Crystal record: Ti3Mo3SnGe (R3)

This crystal was derived from Nb3Mo3SnGe (R3) by replacing Nb by Ti.

Structure relaxed by r2SCAN in our DFT code. Also run on that structure: the hybrid HSE06 (our DFT code) and LDA+SOC (VASP). Relaxed separately: PBEsol (our DFT code).

Computing times, on virtual CPUs of a shared AMD EPYC server
Method | k-points | One run
r2SCAN (our DFT code) | 8×8×8 | 92 s on 1 CPU
PBEsol (our DFT code) | 8×8×8 | 68 s on 1 CPU
LDA+SOC (VASP) | 8×8×8 | not given
r2SCAN+SOC (our DFT code) | 8×8×8 | 2.1 min on 2 CPUs
HSE06 (our DFT code) | 7×7×7 | 62 s on 8 CPUs
One run is the wall time to compute the 8-atom cell from scratch, at fixed geometry with those k-points, plus any analysis of its bands, orbitals and charges, which differs between methods.

HSE06 tends to make a metal's bands too wide and its moments too large, so a GGA is often nearer to measurement. The density of states is a broadened average over interpolated bands, and can be 20% or more from the value at the Fermi level itself.

The crystal is trigonal (R3). Its primitive cell in POSCAR format:
Ti3Mo3SnGe
1.0
3.5833 2.0688 2.8995
-3.5833 2.0688 2.8995
0 -4.1376 2.8995
Ge Ti Mo Sn
1 3 3 1
Direct
0.2443 0.2443 0.2443
0.0056 0.7345 0.26
0.26 0.0056 0.7345
0.7345 0.26 0.0056
0.2501 0.4925 0.7459
0.7459 0.2501 0.4925
0.4925 0.7459 0.2501
0.7535 0.7535 0.7535

At 0 K, r2SCAN finds no imaginary vibration in a supercell of 64 atoms.

Property | Method and value
Formation energy (eV/atom) | r2SCAN gives −0.313, PBEsol gives −0.337
Volume per atom (Å³) | r2SCAN gives 16.12, PBEsol gives 15.75
Bulk modulus (GPa) | PBEsol gives 183
Density of states at E_F (states/eV per atom) | r2SCAN gives 1.00, HSE06 gives 0.73, PBEsol gives 1.08, LDA+SOC gives 1.10
Shear modulus (GPa) | PBEsol gives 73
Debye temperature from elasticity (K) | PBEsol gives 398
Highest phonon at Γ (cm⁻¹) | PBEsol gives 273

It has no band gap in r2SCAN, and the states at the Fermi level are mainly Ti d and Mo d. It has none in HSE06 either.